Relaxed structures: HfZrTiRuN4

Biaxial strain was applied to HfZrTiRuN4 in the (001) plane. Positive strain is tensile. Indices refer to the conventional cell of the ordered crystal (P2/m). The atoms and the rest of the lattice relaxed, so that the only stress is the imposed one.

HfZrTiRuN4 (P2/m), relaxed in r2SCAN (VASP):
{"group": "P2/m", "cell": {"a": 5.202, "b": 3.21, "c": 5.51, "beta": 110.68}, "sites": [["Hf", "1a", 0, 0, 0], ["N", "2m", 0.2578, 0, 0.7518], ["N", "2n", 0.2511, 0.5, 0.2507], ["Ru", "1e", 0.5, 0.5, 0], ["Ti", "1g", 0.5, 0, 0.5], ["Zr", "1f", 0, 0.5, 0.5]]}

HfZrTiRuN4 (P2/m), relaxed in PBEsol (VASP):
{"group": "P2/m", "cell": {"a": 5.161, "b": 3.189, "c": 5.456, "beta": 110.78}, "sites": [["Hf", "1a", 0, 0, 0], ["N", "2m", 0.2626, 0, 0.7544], ["N", "2n", 0.255, 0.5, 0.252], ["Ru", "1e", 0.5, 0.5, 0], ["Ti", "1g", 0.5, 0, 0.5], ["Zr", "1f", 0, 0.5, 0.5]]}

HfZrTiRuN4 (P2/m), +1.5% biaxial strain in the (001) plane, relaxed in r2SCAN (VASP):
{"group": "P2/m", "cell": {"a": 5.281, "b": 3.258, "c": 5.441, "beta": 111.01}, "sites": [["Hf", "1a", 0, 0, 0], ["N", "2m", 0.257, 0, 0.7515], ["N", "2n", 0.2501, 0.5, 0.251], ["Ru", "1e", 0.5, 0.5, 0], ["Ti", "1g", 0.5, 0, 0.5], ["Zr", "1f", 0, 0.5, 0.5]]}

HfZrTiRuN4 (P2/m), +1.5% biaxial strain in the (001) plane, relaxed in PBEsol (VASP):
{"group": "P2/m", "cell": {"a": 5.238, "b": 3.237, "c": 5.381, "beta": 111.13}, "sites": [["Hf", "1a", 0, 0, 0], ["N", "2m", 0.2621, 0, 0.7542], ["N", "2n", 0.2544, 0.5, 0.2526], ["Ru", "1e", 0.5, 0.5, 0], ["Ti", "1g", 0.5, 0, 0.5], ["Zr", "1f", 0, 0.5, 0.5]]}

HfZrTiRuN4 (P2/m), +3% biaxial strain in the (001) plane, relaxed in r2SCAN (VASP):
{"group": "P2/m", "cell": {"a": 5.359, "b": 3.306, "c": 5.376, "beta": 111.36}, "sites": [["Hf", "1a", 0, 0, 0], ["N", "2m", 0.2563, 0, 0.7513], ["N", "2n", 0.2497, 0.5, 0.2518], ["Ru", "1e", 0.5, 0.5, 0], ["Ti", "1g", 0.5, 0, 0.5], ["Zr", "1f", 0, 0.5, 0.5]]}

HfZrTiRuN4 (P2/m), +3% biaxial strain in the (001) plane, relaxed in PBEsol (VASP):
{"group": "P2/m", "cell": {"a": 5.313, "b": 3.285, "c": 5.316, "beta": 111.49}, "sites": [["Hf", "1a", 0, 0, 0], ["N", "2m", 0.2458, 0, 0.7384], ["N", "2n", 0.2534, 0.5, 0.2543], ["Ru", "1f", 0, 0.5, 0.5], ["Ti", "1g", 0.5, 0, 0.5], ["Zr", "1e", 0.5, 0.5, 0]]}

HfZrTiRuN4 (P2/m), +4.5% biaxial strain in the (001) plane, relaxed in r2SCAN (VASP):
{"group": "P2/m", "cell": {"a": 5.315, "b": 3.354, "c": 5.437, "beta": 111.78}, "sites": [["Hf", "1a", 0, 0, 0], ["N", "2m", 0.2487, 0, 0.7442], ["N", "2n", 0.2529, 0.5, 0.2493], ["Ru", "1f", 0, 0.5, 0.5], ["Ti", "1g", 0.5, 0, 0.5], ["Zr", "1e", 0.5, 0.5, 0]]}

HfZrTiRuN4 (P2/m), +4.5% biaxial strain in the (001) plane, relaxed in PBEsol (VASP):
{"group": "P2/m", "cell": {"a": 5.248, "b": 3.333, "c": 5.393, "beta": 111.86}, "sites": [["Hf", "1a", 0, 0, 0], ["N", "2m", 0.2457, 0, 0.7387], ["N", "2n", 0.2544, 0.5, 0.2544], ["Ru", "1f", 0, 0.5, 0.5], ["Ti", "1g", 0.5, 0, 0.5], ["Zr", "1e", 0.5, 0.5, 0]]}

HfZrTiRuN4 (P2/m), +4.5% biaxial strain in the (001) plane, other dimensions held, relaxed in r2SCAN (VASP):
{"group": "P2/m", "cell": {"a": 5.437, "b": 3.354, "c": 5.541, "beta": 111.52}, "sites": [["Hf", "1a", 0, 0, 0], ["N", "2m", 0.251, 0, 0.7495], ["N", "2n", 0.2444, 0.5, 0.2505], ["Ru", "1e", 0.5, 0.5, 0], ["Ti", "1g", 0.5, 0, 0.5], ["Zr", "1f", 0, 0.5, 0.5]]}

HfZrTiRuN4 (P2/m), +4.5% biaxial strain in the (001) plane, other dimensions held, relaxed in PBEsol (VASP):
{"group": "P2/m", "cell": {"a": 5.393, "b": 3.333, "c": 5.487, "beta": 111.64}, "sites": [["Hf", "1a", 0, 0, 0], ["N", "2m", 0.257, 0, 0.7526], ["N", "2n", 0.2493, 0.5, 0.2521], ["Ru", "1e", 0.5, 0.5, 0], ["Ti", "1g", 0.5, 0, 0.5], ["Zr", "1f", 0, 0.5, 0.5]]}
